Relaxed structures: As2Te3

In As2Te3, one Te atom in 21 (3-fold site) was replaced by Co, Ni or Au. All runs used one cell of 35 atoms, in which the atoms and the lattice relaxed.

As2Te3 (R-3m), relaxed in r2SCAN+rVV10:
{"group": "R-3m", "cell": {"a": 4.051, "c": 29.83}, "sites": [["As", "6c", 0, 0, 0.3951], ["Te", "3a", 0, 0, 0], ["Te", "6c", 0, 0, 0.2183]]}

As2Te3 (R-3m), relaxed in r2SCAN+rVV10+SOC:
{"group": "R-3m", "cell": {"a": 4.054, "c": 29.84}, "sites": [["As", "6c", 0, 0, 0.3952], ["Te", "3a", 0, 0, 0], ["Te", "6c", 0, 0, 0.2182]]}

Co substituting for Te (3-fold site) in As2Te3 (R-3m), 1 in 21, relaxed in r2SCAN+rVV10:
{"group": "R3", "cell": {"a": 10.728, "c": 28.771}, "sites": [["As", "3a", 0, 0, 0.3909], ["As", "3a", 0, 0, 0.5856], ["As", "9b", 0.014, 0.2332, 0.057], ["As", "9b", 0.0488, 0.2274, 0.2762], ["As", "9b", 0.1591, 0.7291, 0.5963], ["As", "9b", 0.1856, 0.1476, 0.7606], ["Co", "3a", 0, 0, 0.8146], ["Te", "3a", 0, 0, 0.2157], ["Te", "3a", 0, 0, 0.9962], ["Te", "9b", 0.0478, 0.2181, 0.8703], ["Te", "9b", 0.048, 0.2424, 0.4504], ["Te", "9b", 0.0485, 0.2351, 0.6636], ["Te", "9b", 0.1373, 0.7132, 0.2098], ["Te", "9b", 0.1373, 0.714, 0.7834], ["Te", "9b", 0.1392, 0.7084, 0.998]]}

Co substituting for Te (3-fold site) in As2Te3 (R-3m), 1 in 21, relaxed in rVV10:
{"group": "R3", "cell": {"a": 11.031, "c": 28.741}, "sites": [["As", "3a", 0, 0, 0.393], ["As", "3a", 0, 0, 0.589], ["As", "9b", 0.018, 0.2317, 0.0601], ["As", "9b", 0.0505, 0.2287, 0.2754], ["As", "9b", 0.1565, 0.7258, 0.5953], ["As", "9b", 0.1849, 0.7064, 0.4233], ["Co", "3a", 0, 0, 0.8092], ["Te", "3a", 0, 0, 0.2135], ["Te", "3a", 0, 0, 0.9973], ["Te", "9b", 0.047, 0.2413, 0.4524], ["Te", "9b", 0.0473, 0.2161, 0.8683], ["Te", "9b", 0.0479, 0.2358, 0.6654], ["Te", "9b", 0.1367, 0.7123, 0.7854], ["Te", "9b", 0.1397, 0.713, 0.2095], ["Te", "9b", 0.1404, 0.7085, 0.9976]]}

Ni substituting for Te (3-fold site) in As2Te3 (R-3m), 1 in 21, relaxed in r2SCAN+rVV10:
{"group": "R3", "cell": {"a": 10.781, "c": 28.839}, "sites": [["As", "3a", 0, 0, 0.3876], ["As", "3a", 0, 0, 0.5852], ["As", "9b", 0.012, 0.2378, 0.0573], ["As", "9b", 0.0517, 0.2285, 0.2749], ["As", "9b", 0.1616, 0.7282, 0.5981], ["As", "9b", 0.1847, 0.7056, 0.4262], ["Ni", "3a", 0, 0, 0.8158], ["Te", "3a", 0, 0, 0.2153], ["Te", "3a", 0, 0, 0.9962], ["Te", "9b", 0.0472, 0.2186, 0.8723], ["Te", "9b", 0.0476, 0.2356, 0.6634], ["Te", "9b", 0.051, 0.2449, 0.4496], ["Te", "9b", 0.1354, 0.7182, 0.7834], ["Te", "9b", 0.1371, 0.7128, 0.2105], ["Te", "9b", 0.1413, 0.7084, 0.9975]]}

Ni substituting for Te (3-fold site) in As2Te3 (R-3m), 1 in 21, relaxed in rVV10:
{"group": "R3", "cell": {"a": 11.053, "c": 28.847}, "sites": [["As", "3a", 0, 0, 0.4121], ["As", "3a", 0, 0, 0.6088], ["As", "9b", 0.0401, 0.8471, 0.246], ["As", "9b", 0.0586, 0.8255, 0.0704], ["As", "9b", 0.1142, 0.4314, 0.6063], ["As", "9b", 0.1554, 0.4375, 0.3916], ["Ni", "3a", 0, 0, 0.1908], ["Te", "3a", 0, 0, 0.0028], ["Te", "3a", 0, 0, 0.7858], ["Te", "9b", 0.0421, 0.8087, 0.6689], ["Te", "9b", 0.047, 0.8063, 0.4567], ["Te", "9b", 0.0481, 0.8016, 0.8814], ["Te", "9b", 0.1394, 0.423, 0.2147], ["Te", "9b", 0.1462, 0.4315, 0.0007], ["Te", "9b", 0.1633, 0.4488, 0.7965]]}

Ni substituting for Te (3-fold site) in As2Te3 (R-3m), 1 in 21, relaxed in r2SCAN+rVV10+SOC:
{"group": "R3", "cell": {"a": 10.782, "c": 28.916}, "sites": [["As", "3a", 0, 0, 0.4147], ["As", "3a", 0, 0, 0.6125], ["As", "9b", 0.0387, 0.8522, 0.24], ["As", "9b", 0.0619, 0.8279, 0.0685], ["As", "9b", 0.1083, 0.4291, 0.6097], ["As", "9b", 0.156, 0.4381, 0.3919], ["Ni", "3a", 0, 0, 0.1837], ["Te", "3a", 0, 0, 0.0037], ["Te", "3a", 0, 0, 0.7847], ["Te", "9b", 0.0416, 0.8077, 0.6692], ["Te", "9b", 0.0461, 0.8036, 0.4561], ["Te", "9b", 0.0519, 0.8026, 0.8835], ["Te", "9b", 0.1394, 0.422, 0.2173], ["Te", "9b", 0.1453, 0.4311, 0.0034], ["Te", "9b", 0.1615, 0.4478, 0.794]]}

Au substituting for Te (3-fold site) in As2Te3 (R-3m), 1 in 21, relaxed in r2SCAN+rVV10:
{"group": "R3", "cell": {"a": 10.774, "c": 28.842}, "sites": [["As", "3a", 0, 0, 0.3893], ["As", "3a", 0, 0, 0.5882], ["As", "9b", 0.0202, 0.2382, 0.0593], ["As", "9b", 0.0471, 0.2302, 0.2757], ["As", "9b", 0.1575, 0.723, 0.5983], ["As", "9b", 0.1607, 0.7083, 0.4138], ["Au", "3a", 0, 0, 0.8043], ["Te", "3a", 0, 0, 0.2176], ["Te", "3a", 0, 0, 0.997], ["Te", "9b", 0.0476, 0.2352, 0.6671], ["Te", "9b", 0.0493, 0.2268, 0.8752], ["Te", "9b", 0.0503, 0.2403, 0.4501], ["Te", "9b", 0.1394, 0.714, 0.2117], ["Te", "9b", 0.1417, 0.7098, 0.9982], ["Te", "9b", 0.1418, 0.7177, 0.7851]]}

Au substituting for Te (3-fold site) in As2Te3 (R-3m), 1 in 21, relaxed in rVV10:
{"group": "R3", "cell": {"a": 11.056, "c": 28.991}, "sites": [["As", "3a", 0, 0, 0.4096], ["As", "3a", 0, 0, 0.6082], ["As", "9b", 0.0439, 0.8262, 0.2556], ["As", "9b", 0.0551, 0.8226, 0.0696], ["As", "9b", 0.1197, 0.431, 0.605], ["As", "9b", 0.1517, 0.4358, 0.3918], ["Au", "3a", 0, 0, 0.1987], ["Te", "3a", 0, 0, 0.0021], ["Te", "3a", 0, 0, 0.7841], ["Te", "9b", 0.0428, 0.8091, 0.6683], ["Te", "9b", 0.0476, 0.8076, 0.4554], ["Te", "9b", 0.0486, 0.8065, 0.8803], ["Te", "9b", 0.1424, 0.4259, 0.2147], ["Te", "9b", 0.1443, 0.4297, 0.9991], ["Te", "9b", 0.1555, 0.44, 0.7927]]}
